Relaxed structures: Ge3Si3N8

One point defect at a time was put into Ge3Si3N8: N vacancy (next to 1 Ge and 3 Si); Ge vacancy (6-fold site); Ge vacancy (4-fold site). The perfect cell has 28 atoms. Its lattice was held, and the atoms relaxed.

A neutral N vacancy (next to 1 Ge and 3 Si) in Ge3Si3N8 (R-3m), 28-atom cell, relaxed in PBEsol (VASP):
27
Lattice="2.8163 4.8779 0 2.8163 -4.8779 0 -2.8163 1.626 -9.2534" pbc="T T T"
N 0 -1.499 -8.193
N -1.298 0.75 -8.193
N 1.298 0.75 -8.193
Ge 2.816 1.626 -7.52
Ge 0 0 -6.886
Ge 0 3.252 -6.48
N 1.306 -0.754 -5.65
N 0 1.508 -5.65
N 1.51 4.124 -5.65
N 2.816 1.626 -5.636
Si 0 -1.618 -4.636
Si -1.401 0.809 -4.636
Si 1.401 0.809 -4.636
N 1.293 -2.505 -3.555
N 0 0 -3.614
N 2.816 0.133 -3.555
N 1.523 2.373 -3.555
Ge 2.816 -1.626 -2.977
Ge 2.816 1.626 -2.31
Ge 0 0 -1.724
N 2.816 -1.626 -1.048
N 1.524 0.88 -0.998
N 4.108 0.88 -0.998
N 2.816 3.118 -0.998
Si 1.448 -2.416 -0.044
Si 4.185 -2.416 -0.044
Si 2.816 -0.046 -0.044

A neutral Ge vacancy (6-fold site) in Ge3Si3N8 (R-3m), 28-atom cell, spin-polarized, relaxed in PBEsol (VASP):
{"group": "R-3m", "cell": {"a": 5.633, "c": 27.76}, "sites": [["Ge", "3b", 0, 0, 0.5], ["Ge", "6c", 0, 0, 0.1878], ["Ge", "6c", 0, 0, 0.3128], ["N", "6c", 0, 0, 0.1192], ["N", "6c", 0, 0, 0.3804], ["N", "18h", 0.0157, 0.5079, 0.6195], ["N", "18h", 0.0242, 0.5121, 0.1209], ["Si", "18h", 0.0039, 0.502, 0.748]]}

A neutral Ge vacancy (4-fold site) in Ge3Si3N8 (R-3m), 28-atom cell, spin-polarized, relaxed in PBEsol (VASP):
27
Lattice="2.8163 4.8779 0 2.8163 -4.8779 0 -2.8163 1.626 -9.2534" pbc="T T T"
N 0 3.252 -8.421
N 0 -1.518 -8.222
N -1.315 0.759 -8.222
N 1.315 0.759 -8.222
Ge 2.816 1.626 -7.505
Ge 0 0 -7.027
N 1.175 -0.678 -5.631
N 0 1.356 -5.631
N 2.816 1.626 -5.618
N 1.642 4.2 -5.631
Si 1.406 0.812 -4.594
Si 4.226 0.812 -4.594
Si 2.816 3.254 -4.594
N 1.31 -2.495 -3.574
N 2.816 0.113 -3.574
N 1.506 2.383 -3.574
N 0 0 -3.525
Ge 2.816 -1.626 -2.906
Ge 2.816 1.626 -2.3
Ge 0 0 -1.691
N 1.508 0.871 -1.08
N 4.124 0.871 -1.08
N 2.816 3.136 -1.08
N 2.816 -1.626 -1.016
Si 2.816 0.006 -0.003
Si 1.414 2.436 -0.003
Si 4.219 2.436 -0.003
